Computed properties of IrNiSi (P4/nmm)

The starting structure is a calculated one from the Alexandria database (agm002242118).

How was it computed?
We optimised the atoms and lattice with plane-wave r2SCAN in VASP, keeping the symmetry. We then ran the hybrid HSE06 (VASP) on the result. For comparison we relaxed it with PBEsol (GPAW) and the machine-learned potential PET-OMat-S.

Computing times, on virtual CPUs of a shared Intel Xeon server
Method | k-points | One run
r2SCAN (VASP) | 11×11×6 | not given
r2SCAN (GPAW) | 11×11×6 | 1.8 min on 8 CPUs
PBEsol (GPAW) | 11×11×6 | 2 min on 2 CPUs
r2SCAN+rVV10 (VASP) | 11×11×6 | not given
TM (VASP) | 11×11×6 | not given
HSE06 (VASP) | 10×10×6 | not given
PET-OMat-S | n/a | under 1 s on 1 CPU
PBEsol+DMFT (w2dynamics) | 10×10×6 | not given
One run is the wall time to compute the 6-atom cell from scratch, at fixed geometry with those k-points, plus any analysis of its bands, orbitals and charges, which differs between methods. HSE06 (VASP) takes its exact exchange from every second k-point along each axis. DMFT's k-points and times are for primitive cells, which can have fewer atoms, and one run covers its bands and all the iterations of its loop.

The properties listed below are for a state with no moment on Ni. HSE06 tends to make a metal's bands too wide and its moments too large, so a GGA is often nearer to measurement. The density of states is a broadened average over interpolated bands, and can be 20% or more from the value at the Fermi level itself.

Where are the atoms?
The crystal is tetragonal (P4/nmm). Its primitive cell in POSCAR format:
IrNiSi
1.0
3.5111 0 0
0 3.5111 0
0 0 5.9797
Si Ni Ir
2 2 2
Direct
0.5 0 0.746
0 0.5 0.254
0 0 0
0.5 0.5 0
0.5 0 0.3535
0 0.5 0.6465

What does the calculation predict?
Property | r2SCAN | HSE06 | PBEsol | PET-OMat-S
Formation energy (eV/atom) | −0.500 | n/a | −0.513 | −0.487
Volume per atom (Å³) | 12.29 | n/a | 12.22 | 12.59
Bulk modulus (GPa) | n/a | n/a | 263 | 220
Density of states at E_F (states/eV per atom) | 0.77 | 0.56 | 0.78 | n/a
Shear modulus (GPa) | n/a | n/a | 75 | 74
Debye temperature from elasticity (K) | n/a | n/a | 356 | 353
Highest phonon at Γ (cm⁻¹) | n/a | n/a | 452 | 455

It has no band gap in r2SCAN, and the states at the Fermi level are mainly Ir d and Ni d. It has none in HSE06 either. Dynamical mean-field theory (PBEsol+DMFT in w2dynamics; U = 8.5 eV and J = 0.93 eV on Ni d) describes the paramagnet at 600 K. Such results depend on U and J. The paramagnet is a Fermi liquid. It has a mass enhancement of 1.1 and no large unscreened d moment.

What is known of its stability?
At 0 K, PBEsol finds no imaginary vibration at the zone centre, though PET-OMat-S finds it unstable, with imaginary vibration in a supercell of 48 atoms (down to 41i cm⁻¹).